Relaxed structures: YAuBi2

One point defect at a time was put into YAuBi2: Y vacancy; Au-on-Y antisite; Y-on-Bi antisite. The perfect cell has 32 atoms. Its lattice was held, and the atoms relaxed.

YAuBi2 (P4/mmm), relaxed in vdW-DF3-opt1 (Quantum ESPRESSO):
{"group": "P4/mmm", "cell": {"a": 4.86, "c": 4.243}, "sites": [["Au", "1c", 0.5, 0.5, 0], ["Bi", "2e", 0, 0.5, 0.5], ["Y", "1a", 0, 0, 0]]}

YAuBi2 (P4/mmm), relaxed in r2SCAN+SOC (our DFT code):
{"group": "P4/mmm", "cell": {"a": 4.945, "c": 4.214}, "sites": [["Au", "1c", 0.5, 0.5, 0], ["Bi", "2e", 0, 0.5, 0.5], ["Y", "1a", 0, 0, 0]]}

A neutral Y vacancy in YAuBi2 (P4/mmm), 32-atom cell, relaxed in r2SCAN (our DFT code):
{"group": "I4/mmm", "cell": {"a": 9.822, "c": 17.073}, "sites": [["Au", "8f", 0.25, 0.25, 0.25], ["Au", "8h", 0.2407, 0.2407, 0.5], ["Bi", "16n", 0, 0.2381, 0.1161], ["Bi", "16n", 0, 0.2551, 0.3726], ["Y", "2b", 0, 0, 0.5], ["Y", "4c", 0, 0.5, 0], ["Y", "4d", 0, 0.5, 0.25], ["Y", "4e", 0, 0, 0.2525]]}

A neutral Y vacancy in YAuBi2 (P4/mmm), 32-atom cell, relaxed in PBEsol (our DFT code):
{"group": "I4/mmm", "cell": {"a": 9.648, "c": 17.028}, "sites": [["Au", "8f", 0.25, 0.25, 0.25], ["Au", "8h", 0.2415, 0.2415, 0.5], ["Bi", "16n", 0, 0.2401, 0.1164], ["Bi", "16n", 0, 0.2541, 0.3727], ["Y", "2b", 0, 0, 0.5], ["Y", "4c", 0, 0.5, 0], ["Y", "4d", 0, 0.5, 0.25], ["Y", "4e", 0, 0, 0.251]]}

A neutral Y vacancy in YAuBi2 (P4/mmm), 32-atom cell, relaxed in r2SCAN+SOC (our DFT code):
{"group": "I4/mmm", "cell": {"a": 9.89, "c": 16.854}, "sites": [["Au", "8f", 0.25, 0.25, 0.25], ["Au", "8h", 0.2362, 0.2362, 0.5], ["Bi", "16n", 0, 0.2396, 0.1162], ["Bi", "16n", 0, 0.2544, 0.3716], ["Y", "2b", 0, 0, 0.5], ["Y", "4c", 0, 0.5, 0], ["Y", "4d", 0, 0.5, 0.25], ["Y", "4e", 0, 0, 0.2508]]}

A neutral Au-on-Y antisite in YAuBi2 (P4/mmm), 32-atom cell, relaxed in r2SCAN (our DFT code):
{"group": "I4/mmm", "cell": {"a": 9.822, "c": 17.073}, "sites": [["Au", "2a", 0, 0, 0], ["Au", "8f", 0.25, 0.25, 0.25], ["Au", "8h", 0.234, 0.234, 0.5], ["Bi", "16n", 0, 0.2396, 0.116], ["Bi", "16n", 0, 0.2564, 0.371], ["Y", "2b", 0, 0, 0.5], ["Y", "4c", 0, 0.5, 0], ["Y", "4d", 0, 0.5, 0.25], ["Y", "4e", 0, 0, 0.2527]]}

A neutral Au-on-Y antisite in YAuBi2 (P4/mmm), 32-atom cell, relaxed in PBEsol (our DFT code):
{"group": "I4/mmm", "cell": {"a": 9.648, "c": 17.028}, "sites": [["Au", "2a", 0, 0, 0], ["Au", "8f", 0.25, 0.25, 0.25], ["Au", "8h", 0.2386, 0.2386, 0.5], ["Bi", "16n", 0, 0.2415, 0.1167], ["Bi", "16n", 0, 0.2552, 0.3719], ["Y", "2b", 0, 0, 0.5], ["Y", "4c", 0, 0.5, 0], ["Y", "4d", 0, 0.5, 0.25], ["Y", "4e", 0, 0, 0.2518]]}

A neutral Au-on-Y antisite in YAuBi2 (P4/mmm), 32-atom cell, relaxed in r2SCAN+SOC (our DFT code):
{"group": "I4/mmm", "cell": {"a": 9.89, "c": 16.854}, "sites": [["Au", "2a", 0, 0, 0], ["Au", "8f", 0.25, 0.25, 0.25], ["Au", "8h", 0.2313, 0.2313, 0.5], ["Bi", "16n", 0, 0.2403, 0.1155], ["Bi", "16n", 0, 0.2558, 0.3703], ["Y", "2b", 0, 0, 0.5], ["Y", "4c", 0, 0.5, 0], ["Y", "4d", 0, 0.5, 0.25], ["Y", "4e", 0, 0, 0.2513]]}

A neutral Y-on-Bi antisite in YAuBi2 (P4/mmm), 32-atom cell, relaxed in r2SCAN (our DFT code):
{"group": "Immm", "cell": {"a": 9.822, "b": 9.822, "c": 17.073}, "sites": [["Au", "8l", 0, 0.2657, 0.1247], ["Au", "8l", 0, 0.269, 0.3811], ["Bi", "2a", 0, 0, 0], ["Bi", "2c", 0, 0, 0.5], ["Bi", "2d", 0, 0.5, 0], ["Bi", "4i", 0, 0, 0.2725], ["Bi", "4j", 0, 0.5, 0.2689], ["Bi", "8k", 0.25, 0.25, 0.25], ["Bi", "8n", 0.229, 0.2655, 0.5], ["Y", "2b", 0, 0.5, 0.5], ["Y", "8m", 0.2126, 0, 0.1347], ["Y", "8m", 0.2326, 0.5, 0.1213]]}

A neutral Y-on-Bi antisite in YAuBi2 (P4/mmm), 32-atom cell, relaxed in PBEsol (our DFT code):
{"group": "Immm", "cell": {"a": 9.648, "b": 9.648, "c": 17.028}, "sites": [["Au", "8l", 0, 0.2332, 0.1196], ["Au", "8l", 0, 0.2397, 0.3755], ["Bi", "2b", 0, 0.5, 0.5], ["Bi", "2c", 0, 0, 0.5], ["Bi", "2d", 0, 0.5, 0], ["Bi", "4i", 0, 0, 0.2357], ["Bi", "4j", 0, 0.5, 0.2301], ["Bi", "8k", 0.25, 0.25, 0.25], ["Bi", "8n", 0.2338, 0.2368, 0], ["Y", "2a", 0, 0, 0], ["Y", "8m", 0.217, 0.5, 0.3666], ["Y", "8m", 0.2346, 0, 0.3786]]}

A neutral Y-on-Bi antisite in YAuBi2 (P4/mmm), 32-atom cell, relaxed in vdW-DF3-opt1 (Quantum ESPRESSO):
{"group": "Immm", "cell": {"a": 9.721, "b": 9.721, "c": 16.973}, "sites": [["Au", "8l", 0, 0.232, 0.1196], ["Au", "8l", 0, 0.2385, 0.3753], ["Bi", "2b", 0, 0.5, 0.5], ["Bi", "2c", 0, 0, 0.5], ["Bi", "2d", 0, 0.5, 0], ["Bi", "4i", 0, 0, 0.2354], ["Bi", "4j", 0, 0.5, 0.2295], ["Bi", "8k", 0.25, 0.25, 0.25], ["Bi", "8n", 0.2328, 0.2358, 0], ["Y", "2a", 0, 0, 0], ["Y", "8m", 0.2162, 0.5, 0.3661], ["Y", "8m", 0.2344, 0, 0.3788]]}

A neutral Y-on-Bi antisite in YAuBi2 (P4/mmm), 32-atom cell, relaxed in r2SCAN+SOC (our DFT code):
{"group": "Immm", "cell": {"a": 9.89, "b": 9.89, "c": 16.854}, "sites": [["Au", "8l", 0, 0.2333, 0.1181], ["Au", "8l", 0, 0.2364, 0.3745], ["Bi", "2b", 0, 0.5, 0.5], ["Bi", "2c", 0, 0, 0.5], ["Bi", "2d", 0, 0.5, 0], ["Bi", "4i", 0, 0, 0.2278], ["Bi", "4j", 0, 0.5, 0.2243], ["Bi", "8k", 0.25, 0.25, 0.25], ["Bi", "8n", 0.2289, 0.2343, 0], ["Y", "2a", 0, 0, 0], ["Y", "8m", 0.2102, 0.5, 0.3648], ["Y", "8m", 0.2279, 0, 0.3769]]}
